Relaxed structures: Co3Al

In Co3Al, every Al atom was replaced by B or Fe. Each began in the structure of Co3Al, and the atoms and the lattice relaxed within its symmetry.

Co3Al (P-3m1), spin-polarized, not the ground state, relaxed in PBE (VASP):
{"group": "P-3m1", "cell": {"a": 2.593, "c": 7.959}, "sites": [["Al", "1a", 0, 0, 0], ["Co", "1b", 0, 0, 0.5], ["Co", "2d", "1/3", "2/3", 0.2553]]}

Co3Fe (P-3m1), spin-polarized, relaxed in PBE (VASP):
{"group": "P-3m1", "cell": {"a": 2.5, "c": 8.181}, "sites": [["Co", "1b", 0, 0, 0.5], ["Co", "2d", "1/3", "2/3", 0.2533], ["Fe", "1a", 0, 0, 0]]}

Co3Fe (P-3m1), held on the lattice of Co3Al, spin-polarized, relaxed in PBE (VASP):
{"group": "P-3m1", "cell": {"a": 2.593, "c": 7.959}, "sites": [["Co", "1b", 0, 0, 0.5], ["Co", "2d", "1/3", "2/3", 0.2514], ["Fe", "1a", 0, 0, 0]]}
